Relaxed structures: InGa4PAs4

Films of InGa4PAs4 with (11-20) faces were cut to different thicknesses. Each has the bulk's composition, and bare surfaces. Indices refer to the conventional cell of the ordered crystal (R3m). The in-plane lattice was held at the bulk's, and all atoms relaxed.

The (11-20) surface of InGa4PAs4 (R3m), 4.0 Å film, relaxed in HSE06:
20
Lattice="16.7477 0.0007 0 -0.9765 6.935 0 0 0 15.0134" pbc="T T F"
As 14.084 3.068 6.051
As 10.882 0.054 6.247
As 6.995 4.254 6.283
As 0.179 5.87 6.291
P 4.086 1.589 6.476
Ga 16.177 3.704 7.133
In 13.205 0.876 7.172
Ga 9.147 4.886 7.241
Ga 2.336 6.464 7.246
Ga 6.194 2.179 7.272
Ga 5.706 5.647 7.742
Ga 9.635 1.419 7.773
Ga 2.825 2.996 7.768
In 12.717 4.343 7.842
Ga 16.666 0.236 7.881
P 3.598 5.057 8.537
As 7.483 0.786 8.731
As 0.667 2.403 8.723
As 10.394 3.521 8.766
As 13.596 6.536 8.963

The (11-20) surface of InGa4PAs4 (R3m), 4.0 Å film, relaxed in PBEsol:
20
Lattice="16.6664 -0.0013 0 -0.9726 6.9074 0 0 0 15.0134" pbc="T T F"
As 14.024 3.051 6.04
As 10.833 0.041 6.241
As 6.962 4.235 6.276
As 0.178 5.843 6.28
P 4.066 1.583 6.467
Ga 16.097 3.689 7.145
In 13.138 0.878 7.192
Ga 6.161 2.175 7.282
Ga 9.099 4.864 7.256
Ga 2.32 6.442 7.256
Ga 5.674 5.628 7.731
Ga 9.585 1.411 7.757
Ga 2.806 2.989 7.757
In 12.652 4.332 7.822
Ga 16.583 0.235 7.868
P 3.579 5.037 8.547
As 7.448 0.781 8.738
As 0.665 2.39 8.733
As 10.347 3.495 8.773
As 13.538 6.505 8.973

The (11-20) surface of InGa4PAs4 (R3m), 4.0 Å film, relaxed in r2SCAN:
20
Lattice="16.7078 -0.0005 0 -0.9747 6.922 0 0 0 15.0134" pbc="T T F"
As 14.058 3.066 6.044
As 10.855 0.042 6.255
As 6.978 4.241 6.294
As 0.175 5.865 6.301
P 4.075 1.587 6.487
Ga 16.139 3.7 7.127
In 13.177 0.876 7.174
Ga 9.124 4.869 7.244
Ga 2.326 6.455 7.25
Ga 6.178 2.174 7.276
Ga 5.69 5.635 7.738
Ga 9.611 1.408 7.769
Ga 2.814 2.994 7.764
In 12.69 4.337 7.84
Ga 16.626 0.239 7.886
P 3.588 5.048 8.527
As 7.465 0.78 8.72
As 0.663 2.404 8.712
As 10.367 3.503 8.758
As 13.57 6.527 8.969

The (11-20) surface of InGa4PAs4 (R3m), 6.0 Å film, relaxed in HSE06:
30
Lattice="16.7477 0.0007 0 -0.9765 6.935 0 0 0 17.0266" pbc="T T F"
As 13.951 3.243 6.074
As 10.65 0.294 6.264
As 6.779 4.473 6.291
As 0.122 5.951 6.281
P 3.938 1.711 6.426
In 13.182 0.837 6.697
Ga 16.222 3.665 6.837
Ga 6.161 2.204 6.908
Ga 9.094 4.947 6.886
Ga 2.408 6.428 6.947
As 7.44 0.853 8.513
Ga 9.918 1.14 8.513
As 0.689 2.327 8.513
Ga 3.156 2.661 8.513
As 10.379 3.603 8.513
In 13.042 3.961 8.513
P 3.585 5.063 8.513
Ga 5.968 5.344 8.513
As 13.61 6.51 8.513
Ga -0.672 6.793 8.513
Ga 6.161 2.204 10.119
Ga 9.094 4.947 10.14
Ga 2.408 6.428 10.08
Ga 16.222 3.665 10.189
In 13.182 0.837 10.33
P 3.938 1.711 10.601
As 6.779 4.473 10.735
As 0.122 5.951 10.746
As 10.65 0.294 10.762
As 13.951 3.243 10.952

The (11-20) surface of InGa4PAs4 (R3m), 6.0 Å film, relaxed in PBEsol:
30
Lattice="16.6664 -0.0013 0 -0.9726 6.9074 0 0 0 17.0266" pbc="T T F"
As 13.882 3.241 6.071
As 10.587 0.295 6.264
As 6.737 4.463 6.29
As 0.118 5.932 6.276
P 3.905 1.711 6.42
In 13.116 0.838 6.716
Ga 6.12 2.202 6.926
Ga 16.142 3.651 6.854
Ga 9.044 4.928 6.906
Ga 2.393 6.407 6.966
As 7.406 0.845 8.513
Ga 9.879 1.116 8.513
As 0.693 2.308 8.513
Ga 3.154 2.643 8.513
As 10.332 3.575 8.513
In 12.993 3.924 8.513
P 3.574 5.036 8.513
Ga 5.949 5.312 8.513
As 13.561 6.474 8.513
Ga -0.642 6.748 8.513
Ga 6.12 2.202 10.101
Ga 9.044 4.928 10.12
Ga 2.393 6.407 10.061
Ga 16.142 3.651 10.172
In 13.116 0.838 10.311
P 3.905 1.711 10.606
As 6.737 4.463 10.737
As 10.587 0.295 10.762
As 0.118 5.932 10.75
As 13.882 3.241 10.955

The (11-20) surface of InGa4PAs4 (R3m), 6.0 Å film, relaxed in r2SCAN:
30
Lattice="16.7078 -0.0005 0 -0.9747 6.922 0 0 0 17.0266" pbc="T T F"
As 13.926 3.239 6.071
As 10.616 0.29 6.269
As 6.761 4.462 6.297
As 0.125 5.939 6.285
P 3.927 1.708 6.429
In 13.152 0.831 6.691
Ga 16.187 3.658 6.837
Ga 6.142 2.201 6.911
Ga 9.067 4.937 6.889
Ga 2.402 6.418 6.951
As 7.419 0.852 8.513
Ga 9.891 1.137 8.513
As 0.687 2.324 8.513
Ga 3.148 2.658 8.513
As 10.349 3.596 8.513
In 13.017 3.946 8.513
P 3.576 5.054 8.513
Ga 5.953 5.335 8.513
As 13.585 6.496 8.513
Ga -0.665 6.781 8.513
Ga 6.142 2.201 10.115
Ga 9.067 4.937 10.137
Ga 2.402 6.418 10.076
Ga 16.187 3.658 10.189
In 13.152 0.831 10.335
P 3.927 1.708 10.598
As 6.761 4.462 10.73
As 0.125 5.939 10.741
As 10.616 0.29 10.758
As 13.926 3.239 10.955

The (11-20) surface of InGa4PAs4 (R3m), 8.1 Å film, relaxed in HSE06:
40
Lattice="16.7477 0.0007 0 -0.9765 6.935 0 0 0 19.0398" pbc="T T F"
As 13.996 3.225 5.946
As 10.626 0.298 6.236
As 6.762 4.47 6.28
As 0.127 5.958 6.277
P 3.947 1.706 6.48
In 13.132 0.904 6.759
Ga 16.194 3.699 6.905
Ga 6.142 2.242 7.037
Ga 9.037 4.992 6.982
Ga 2.363 6.456 7.087
In 12.952 4.054 8.244
Ga 9.863 1.222 8.4
Ga 5.905 5.41 8.406
Ga -0.777 6.875 8.389
Ga 3.104 2.718 8.456
As 10.337 3.658 8.546
As 13.533 6.567 8.546
As 7.411 0.891 8.588
As 0.65 2.377 8.563
P 3.543 5.101 8.588
As 10.825 0.19 10.494
P 4.032 1.634 10.452
As 14.021 3.099 10.494
As 6.923 4.358 10.451
As 0.162 5.844 10.476
Ga 6.393 1.943 10.633
Ga 9.375 4.689 10.64
Ga 2.615 6.185 10.584
Ga -0.289 3.408 10.65
In 13.44 0.586 10.796
Ga 2.851 2.988 11.953
Ga 5.653 5.709 12.003
Ga 16.682 0.231 12.135
Ga 9.525 1.524 12.058
In 12.644 4.371 12.281
P 3.459 5.173 12.56
As 7.25 1.002 12.76
As 0.615 2.49 12.763
As 10.138 3.766 12.804
As 13.507 6.693 13.094

The (11-20) surface of InGa4PAs4 (R3m), 8.1 Å film, relaxed in PBEsol:
40
Lattice="16.6664 -0.0013 0 -0.9726 6.9074 0 0 0 19.0398" pbc="T T F"
As 13.934 3.217 5.936
As 10.563 0.299 6.242
As 6.72 4.455 6.284
As 0.12 5.939 6.278
P 3.92 1.702 6.489
In 13.062 0.912 6.785
Ga 16.112 3.686 6.925
Ga 8.984 4.974 7.007
Ga 6.106 2.238 7.064
Ga 2.344 6.433 7.113
In 12.897 4.03 8.234
Ga 9.823 1.206 8.409
Ga 5.879 5.382 8.413
Ga -0.766 6.842 8.395
Ga 3.094 2.703 8.469
As 10.291 3.634 8.55
As 7.38 0.88 8.597
As 0.65 2.363 8.57
P 3.529 5.074 8.594
As 13.472 6.539 8.56
P 4.015 1.62 10.446
As 6.893 4.334 10.443
As 10.777 0.18 10.49
As 13.958 3.085 10.48
As 0.164 5.817 10.47
Ga 6.365 1.928 10.627
Ga -0.28 3.389 10.645
Ga 9.336 4.66 10.631
Ga 2.608 6.157 10.571
In 13.383 0.577 10.806
Ga 2.83 2.98 11.926
Ga 9.471 1.521 12.033
Ga 5.62 5.692 11.976
Ga 16.599 0.233 12.115
In 12.575 4.365 12.255
P 3.434 5.156 12.551
As 7.206 1.002 12.756
As 0.607 2.485 12.761
As 10.076 3.752 12.798
As 13.448 6.671 13.104

The (11-20) surface of InGa4PAs4 (R3m), 8.1 Å film, relaxed in r2SCAN:
40
Lattice="16.7078 -0.0005 0 -0.9747 6.922 0 0 0 19.0398" pbc="T T F"
As 13.972 3.222 5.94
As 10.591 0.295 6.247
As 6.741 4.46 6.293
As 0.127 5.949 6.288
P 3.936 1.702 6.49
In 13.102 0.901 6.753
Ga 16.159 3.692 6.903
Ga 6.125 2.237 7.04
Ga 9.01 4.98 6.984
Ga 2.357 6.444 7.091
In 12.926 4.041 8.241
Ga 9.837 1.217 8.408
Ga 5.889 5.4 8.415
Ga -0.773 6.864 8.398
Ga 3.096 2.714 8.462
As 10.308 3.648 8.541
As 13.505 6.554 8.545
As 7.392 0.888 8.585
As 0.649 2.374 8.559
P 3.534 5.091 8.586
As 10.796 0.187 10.499
P 4.021 1.63 10.454
As 13.993 3.093 10.495
As 6.904 4.349 10.455
As 0.161 5.835 10.481
Ga 6.377 1.939 10.625
Ga -0.285 3.403 10.642
Ga 9.35 4.678 10.632
Ga 2.608 6.175 10.578
In 13.413 0.58 10.798
Ga 2.844 2.983 11.949
Ga 5.638 5.698 12
Ga 16.646 0.231 12.137
Ga 9.498 1.519 12.056
In 12.615 4.362 12.287
P 3.449 5.163 12.55
As 7.228 0.999 12.747
As 0.614 2.488 12.751
As 10.104 3.756 12.792
As 13.485 6.683 13.1
